Trigonal CoPt2Pd3 from first principles

CoPt2Pd3 was derived from CoNi2Cu3 (R32; itself made from NiCu by substitution) by replacing Cu by Pd, then replacing Ni by Pt.

How was it computed?
Structure relaxed by PBEsol in our DFT code. Also run on that structure: r2SCAN (GPAW). Relaxed separately: the hybrid HSE06 (our DFT code) and the machine-learned potential SevenNet-0.

Computing times, on virtual CPUs of a shared Intel Xeon server
Method | k-points | One run
PBEsol (our DFT code) | 10×10×10 | 2.1 min on 2 CPUs
OFR2 (VASP) | 10×10×10 | not given
r2SCAN (GPAW) | 10×10×10 | not given
HSE06 (our DFT code) | 8×8×8 | 2.7 min on 12 CPUs
SevenNet-0 | n/a | under 1 s on 1 CPU
PBEsol+DMFT (w2dynamics) | 12×12×12 | not given
One run is the wall time to compute the 6-atom cell from scratch, at fixed geometry with those k-points, plus any analysis of its bands, orbitals and charges, which differs between methods. DMFT's k-points and times are for primitive cells, which can have fewer atoms, and one run covers its bands and all the iterations of its loop.

HSE06 tends to make a metal's bands too wide and its moments too large, so a GGA is often nearer to measurement. The density of states is a broadened average over interpolated bands, and can be 20% or more from the value at the Fermi level itself. Bulk CoPt2Pd3 was computed with parallel spins. At its relaxed geometry under PBEsol, the lower of two antiparallel starts ends about 115 meV per magnetic atom higher, and no other order was tried.

Where are the atoms?
The crystal is trigonal (R32). Its primitive cell in extended XYZ format, in Å:
6
Lattice="2.347 1.355 4.4741 -2.347 1.355 4.4741 0 -2.7101 4.4741" pbc="T T T"
Co 0 0 6.711
Pt 0 0 2.232
Pt 0 0 11.19
Pd -1.559 -0.01 4.474
Pd 0.788 -1.345 4.474
Pd 0.771 1.355 4.474

What is known of its stability?
At 0 K, SevenNet-0 finds no imaginary vibration in a supercell of 48 atoms.

What does the calculation predict?
Method | Spin moment per atom (μB) | Volume per atom (Å³) | Bulk modulus (GPa) | Density of states at E_F (states/eV per atom)
PBEsol | 0.65 | 14.23 | n/a | 1.42
HSE06 | 0.72 | 14.71 | n/a | 0.65
SevenNet-0 | n/a | 14.92 | 184 | n/a
r2SCAN | 0.68 | n/a | n/a | 1.03

It has no band gap in PBEsol, and the states at the Fermi level are mainly Pd d, Pt d and Co d. It has none in HSE06 either. The force field EAM disagrees on the bulk modulus, giving 240 GPa. Dynamical mean-field theory (PBEsol+DMFT in w2dynamics; U = 7.3 eV and J = 0.88 eV on Co d; U = 5.1 eV and J = 0.7 eV on Pd d) describes the paramagnet at 600 K. Such results depend on U and J. The paramagnet is a metal whose quasiparticles are damped, so its mass enhancement is rough. It has a mass enhancement of 2.1 and unscreened d moments of up to 1.7 μB.